Relaxed structures: Ba6Sr2MgCa3

A uniaxial stress strained Ba6Sr2MgCa3 along [100]. Positive strain is tensile. Indices refer to the conventional cell of the ordered crystal (Imm2). The atoms and the rest of the lattice relaxed, so that the only stress is the imposed one.

Ba6Sr2MgCa3 (Imm2), relaxed in r2SCAN (our DFT code):
{"group": "Imm2", "cell": {"a": 6.64, "b": 20.054, "c": 9.492}, "sites": [["Ba", "2a", 0, 0, 0.0038], ["Ba", "2b", 0, 0.5, 0.7725], ["Ba", "4d", 0, 0.1538, 0.7354], ["Ba", "4d", 0, 0.3258, 0], ["Ca", "2b", 0, 0.5, 0.2287], ["Ca", "4d", 0, 0.1575, 0.2646], ["Mg", "2a", 0, 0, 0.4918], ["Sr", "4d", 0, 0.3333, 0.5017]]}

Ba6Sr2MgCa3 (Imm2), relaxed in GAM (VASP):
{"group": "Imm2", "cell": {"a": 6.627, "b": 19.849, "c": 9.576}, "sites": [["Ba", "2a", 0, 0, 0.0135], ["Ba", "2b", 0, 0.5, 0.7836], ["Ba", "4d", 0, 0.1495, 0.7292], ["Ba", "4d", 0, 0.3214, 0.9975], ["Ca", "2b", 0, 0.5, 0.2218], ["Ca", "4d", 0, 0.1573, 0.2683], ["Mg", "2a", 0, 0, 0.4857], ["Sr", "4d", 0, 0.3352, 0.5027]]}

Ba6Sr2MgCa3 (Imm2), relaxed in r2SCAN+SOC (our DFT code):
{"group": "Imm2", "cell": {"a": 6.637, "b": 20.025, "c": 9.5}, "sites": [["Ba", "2a", 0, 0, 0.0039], ["Ba", "2b", 0, 0.5, 0.7727], ["Ba", "4d", 0, 0.154, 0.7353], ["Ba", "4d", 0, 0.326, 0], ["Ca", "2b", 0, 0.5, 0.2286], ["Ca", "4d", 0, 0.1576, 0.2645], ["Mg", "2a", 0, 0, 0.4917], ["Sr", "4d", 0, 0.3334, 0.5017]]}

Ba6Sr2MgCa3 (Imm2), -0.75% uniaxial strain along [100], relaxed in r2SCAN (our DFT code):
{"group": "Imm2", "cell": {"a": 6.59, "b": 19.985, "c": 9.564}, "sites": [["Ba", "2a", 0, 0, 0.0028], ["Ba", "2b", 0, 0.5, 0.7739], ["Ba", "4d", 0, 0.1545, 0.7348], ["Ba", "4d", 0, 0.326, 0.0001], ["Ca", "2b", 0, 0.5, 0.227], ["Ca", "4d", 0, 0.1577, 0.265], ["Mg", "2a", 0, 0, 0.4935], ["Sr", "4d", 0, 0.3339, 0.5015]]}

Ba6Sr2MgCa3 (Imm2), -0.75% uniaxial strain along [100], relaxed in PBEsol (our DFT code):
{"group": "Imm2", "cell": {"a": 6.387, "b": 19.235, "c": 9.427}, "sites": [["Ba", "2a", 0, 0, 0.0078], ["Ba", "2b", 0, 0.5, 0.7776], ["Ba", "4d", 0, 0.1536, 0.7321], ["Ba", "4d", 0, 0.3234, 0.9989], ["Ca", "2b", 0, 0.5, 0.2224], ["Ca", "4d", 0, 0.1581, 0.2675], ["Mg", "2a", 0, 0, 0.4915], ["Sr", "4d", 0, 0.3355, 0.5019]]}

Ba6Sr2MgCa3 (Imm2), -0.75% uniaxial strain along [100], relaxed in HSE06 (our DFT code):
{"group": "Imm2", "cell": {"a": 6.638, "b": 19.853, "c": 9.95}, "sites": [["Ba", "2a", 0, 0, 0.0074], ["Ba", "2b", 0, 0.5, 0.7892], ["Ba", "4d", 0, 0.1528, 0.7275], ["Ba", "4d", 0, 0.3204, 0.9991], ["Ca", "2b", 0, 0.5, 0.2203], ["Ca", "4d", 0, 0.158, 0.2695], ["Mg", "2a", 0, 0, 0.4879], ["Sr", "4d", 0, 0.3378, 0.5015]]}

Ba6Sr2MgCa3 (Imm2), +0.75% uniaxial strain along [100], relaxed in r2SCAN (our DFT code):
{"group": "Imm2", "cell": {"a": 6.69, "b": 20.123, "c": 9.426}, "sites": [["Ba", "2a", 0, 0, 0.0044], ["Ba", "2b", 0, 0.5, 0.7716], ["Ba", "4d", 0, 0.1532, 0.7356], ["Ba", "4d", 0, 0.3253, 0.0001], ["Ca", "2b", 0, 0.5, 0.2302], ["Ca", "4d", 0, 0.1571, 0.2644], ["Mg", "2a", 0, 0, 0.4903], ["Sr", "4d", 0, 0.3328, 0.5016]]}

Ba6Sr2MgCa3 (Imm2), +0.75% uniaxial strain along [100], relaxed in PBEsol (our DFT code):
{"group": "Imm2", "cell": {"a": 6.484, "b": 19.439, "c": 9.22}, "sites": [["Ba", "2a", 0, 0, 0.0057], ["Ba", "2b", 0, 0.5, 0.7726], ["Ba", "4d", 0, 0.1531, 0.7346], ["Ba", "4d", 0, 0.3239, 0.9997], ["Ca", "2b", 0, 0.5, 0.2271], ["Ca", "4d", 0, 0.1571, 0.2656], ["Mg", "2a", 0, 0, 0.4914], ["Sr", "4d", 0, 0.3334, 0.5017]]}

Ba6Sr2MgCa3 (Imm2), +0.75% uniaxial strain along [100], relaxed in HSE06 (our DFT code):
{"group": "Imm2", "cell": {"a": 6.738, "b": 20.177, "c": 9.557}, "sites": [["Ba", "2a", 0, 0, 0.01], ["Ba", "2b", 0, 0.5, 0.7802], ["Ba", "4d", 0, 0.1511, 0.7315], ["Ba", "4d", 0, 0.3224, 0.9983], ["Ca", "2b", 0, 0.5, 0.2289], ["Ca", "4d", 0, 0.1574, 0.2655], ["Mg", "2a", 0, 0, 0.4864], ["Sr", "4d", 0, 0.3347, 0.5019]]}

Ba6Sr2MgCa3 (Imm2), +1.5% uniaxial strain along [100], relaxed in r2SCAN (our DFT code):
{"group": "Imm2", "cell": {"a": 6.739, "b": 20.174, "c": 9.361}, "sites": [["Ba", "2a", 0, 0, 0.0042], ["Ba", "2b", 0, 0.5, 0.7707], ["Ba", "4d", 0, 0.153, 0.7361], ["Ba", "4d", 0, 0.3252, 0.0003], ["Ca", "2b", 0, 0.5, 0.2316], ["Ca", "4d", 0, 0.1569, 0.264], ["Mg", "2a", 0, 0, 0.4894], ["Sr", "4d", 0, 0.3323, 0.5017]]}

Ba6Sr2MgCa3 (Imm2), +1.5% uniaxial strain along [100], relaxed in PBEsol (our DFT code):
{"group": "Imm2", "cell": {"a": 6.532, "b": 19.559, "c": 9.101}, "sites": [["Ba", "2a", 0, 0, 0.0041], ["Ba", "2b", 0, 0.5, 0.77], ["Ba", "4d", 0, 0.1528, 0.7362], ["Ba", "4d", 0, 0.3243, 0.0001], ["Ca", "2b", 0, 0.5, 0.23], ["Ca", "4d", 0, 0.1566, 0.2642], ["Mg", "2a", 0, 0, 0.4918], ["Sr", "4d", 0, 0.332, 0.5017]]}

Ba6Sr2MgCa3 (Imm2), +1.5% uniaxial strain along [100], relaxed in GAM (VASP):
{"group": "Imm2", "cell": {"a": 6.727, "b": 20.014, "c": 9.429}, "sites": [["Ba", "2a", 0, 0, 0.0146], ["Ba", "2b", 0, 0.5, 0.7813], ["Ba", "4d", 0, 0.1486, 0.7302], ["Ba", "4d", 0, 0.3213, 0.9976], ["Ca", "2b", 0, 0.5, 0.225], ["Ca", "4d", 0, 0.1569, 0.2672], ["Mg", "2a", 0, 0, 0.4836], ["Sr", "4d", 0, 0.334, 0.5027]]}

Ba6Sr2MgCa3 (Imm2), +1.5% uniaxial strain along [100], relaxed in r2SCAN+SOC (our DFT code):
{"group": "Imm2", "cell": {"a": 6.737, "b": 20.145, "c": 9.365}, "sites": [["Ba", "2a", 0, 0, 0.0048], ["Ba", "2b", 0, 0.5, 0.7705], ["Ba", "4d", 0, 0.153, 0.7362], ["Ba", "4d", 0, 0.3253, 0.0003], ["Ca", "2b", 0, 0.5, 0.2316], ["Ca", "4d", 0, 0.157, 0.2638], ["Mg", "2a", 0, 0, 0.4892], ["Sr", "4d", 0, 0.3324, 0.5017]]}

Ba6Sr2MgCa3 (Imm2), +1.5% uniaxial strain along [100], relaxed in HSE06 (our DFT code):
{"group": "Imm2", "cell": {"a": 6.788, "b": 20.256, "c": 9.474}, "sites": [["Ba", "2a", 0, 0, 0.0098], ["Ba", "2b", 0, 0.5, 0.7787], ["Ba", "4d", 0, 0.1507, 0.7323], ["Ba", "4d", 0, 0.3222, 0.9985], ["Ca", "2b", 0, 0.5, 0.2306], ["Ca", "4d", 0, 0.157, 0.2649], ["Mg", "2a", 0, 0, 0.4859], ["Sr", "4d", 0, 0.334, 0.5018]]}

Ba6Sr2MgCa3 (Imm2), +1.5% uniaxial strain along [100], other dimensions held, relaxed in r2SCAN (our DFT code):
{"group": "Imm2", "cell": {"a": 6.739, "b": 20.052, "c": 9.488}, "sites": [["Ba", "2a", 0, 0, 0.0087], ["Ba", "2b", 0, 0.5, 0.7728], ["Ba", "4d", 0, 0.1523, 0.7346], ["Ba", "4d", 0, 0.3252, 0.9993], ["Ca", "2b", 0, 0.5, 0.2311], ["Ca", "4d", 0, 0.1578, 0.2649], ["Mg", "2a", 0, 0, 0.4861], ["Sr", "4d", 0, 0.3332, 0.5018]]}

Ba6Sr2MgCa3 (Imm2), +1.5% uniaxial strain along [100], other dimensions held, relaxed in PBEsol (our DFT code):
{"group": "Imm2", "cell": {"a": 6.532, "b": 19.336, "c": 9.326}, "sites": [["Ba", "2a", 0, 0, 0.0093], ["Ba", "2b", 0, 0.5, 0.7755], ["Ba", "4d", 0, 0.1526, 0.7327], ["Ba", "4d", 0, 0.3232, 0.999], ["Ca", "2b", 0, 0.5, 0.2263], ["Ca", "4d", 0, 0.1578, 0.2671], ["Mg", "2a", 0, 0, 0.4875], ["Sr", "4d", 0, 0.3345, 0.5018]]}

Ba6Sr2MgCa3 (Imm2), +1.5% uniaxial strain along [100], other dimensions held, relaxed in HSE06 (our DFT code):
{"group": "Imm2", "cell": {"a": 6.788, "b": 20.104, "c": 9.637}, "sites": [["Ba", "2a", 0, 0, 0.0159], ["Ba", "2b", 0, 0.5, 0.782], ["Ba", "4d", 0, 0.1496, 0.7298], ["Ba", "4d", 0, 0.3219, 0.9972], ["Ca", "2b", 0, 0.5, 0.2292], ["Ca", "4d", 0, 0.1581, 0.2669], ["Mg", "2a", 0, 0, 0.4801], ["Sr", "4d", 0, 0.3352, 0.5025]]}
